Relaxed structures: TaNbP2

The Nb and Ta atoms of TaNbP2 were arranged in different patterns on the sites that they share. All patterns used one cell of 16 atoms with 8 of these sites, and the atoms and the lattice relaxed.

TaNbP2 (Pmc21), relaxed in PBEsol (GPAW):
{"group": "Pmc2_1", "cell": {"a": 3.319, "b": 6.579, "c": 5.698}, "sites": [["Nb", "2a", 0, 0.1251, 0.5004], ["P", "2b", 0.5, 0.1247, 0.8334], ["P", "2b", 0.5, 0.3747, 0.3332], ["Ta", "2a", 0, 0.3751, 0.9996]]}
